Relaxed structures: TiMoN2

Films of TiMoN2 with (11-20) faces were cut to different thicknesses. Each has the bulk's composition, and bare surfaces. The in-plane lattice was held at the bulk's, and all atoms relaxed.

The (11-20) surface of TiMoN2 (P-6m2), 4.3 Å film, relaxed in PBEsol (VASP):
12
Lattice="5.5282 0 0 0 4.9202 0 0 0 15.8407" pbc="T T F"
N 1.35 0.722 6.622
N 4.178 0.722 6.622
Mo 0 4.177 6.631
Ti 2.764 4.253 6.581
Ti 2.764 1.557 7.92
Mo 0 1.695 7.92
N 1.419 3.261 7.92
N 4.109 3.261 7.92
N 1.35 0.722 9.219
N 4.178 0.722 9.219
Mo 0 4.177 9.21
Ti 2.764 4.253 9.259

The (11-20) surface of TiMoN2 (P-6m2), 5.7 Å film, relaxed in PBEsol (VASP):
16
Lattice="5.5282 0 0 0 4.9202 0 0 0 17.261" pbc="T T F"
N 1.373 0.71 6.627
N 4.155 0.71 6.627
Mo 0 4.198 6.639
Ti 2.764 4.235 6.551
Ti 2.764 1.615 7.873
Mo 0 1.655 7.9
N 1.389 3.278 7.906
N 4.139 3.278 7.906
N 1.389 0.818 9.355
N 4.139 0.818 9.355
Mo 0 4.116 9.361
Ti 2.764 4.076 9.388
Mo 0 1.738 10.622
N 1.373 3.171 10.634
N 4.155 3.171 10.634
Ti 2.764 1.775 10.71

The (11-20) surface of TiMoN2 (P-6m2), 7.1 Å film, relaxed in PBEsol (VASP):
20
Lattice="5.5282 0 0 0 4.9202 0 0 0 18.6814" pbc="T T F"
Ti 2.764 4.247 6.54
N 1.363 0.705 6.628
N 4.165 0.705 6.628
Mo 0 4.186 6.624
Ti 2.764 1.602 7.865
Mo 0 1.668 7.906
N 1.376 3.276 7.918
N 4.153 3.276 7.918
N 1.373 0.838 9.341
N 4.155 0.838 9.341
Mo 0 4.088 9.341
Ti 2.764 4.108 9.341
Ti 2.764 1.602 10.816
Mo 0 1.668 10.775
N 1.376 3.276 10.764
N 4.153 3.276 10.764
N 1.363 0.705 12.053
N 4.165 0.705 12.053
Mo 0 4.186 12.058
Ti 2.764 4.247 12.142

The (11-20) surface of TiMoN2 (P-6m2), 8.5 Å film, relaxed in PBEsol (VASP):
24
Lattice="5.5282 0 0 0 4.9202 0 0 0 20.1017" pbc="T T F"
Ti 2.764 4.243 6.541
N 1.366 0.706 6.624
N 4.162 0.706 6.624
Mo 0 4.184 6.634
Ti 2.764 1.611 7.852
Mo 0 1.667 7.894
N 1.373 3.278 7.925
N 4.155 3.278 7.925
N 1.367 0.828 9.343
N 4.161 0.828 9.343
Ti 2.764 4.095 9.342
Mo 0 4.097 9.358
Mo 0 1.637 10.744
Ti 2.764 1.635 10.759
N 1.367 3.288 10.758
N 4.161 3.288 10.758
N 1.373 0.818 12.177
N 4.155 0.818 12.177
Mo 0 4.127 12.208
Ti 2.764 4.071 12.25
Mo 0 1.724 13.467
N 1.366 3.166 13.477
N 4.162 3.166 13.477
Ti 2.764 1.783 13.561
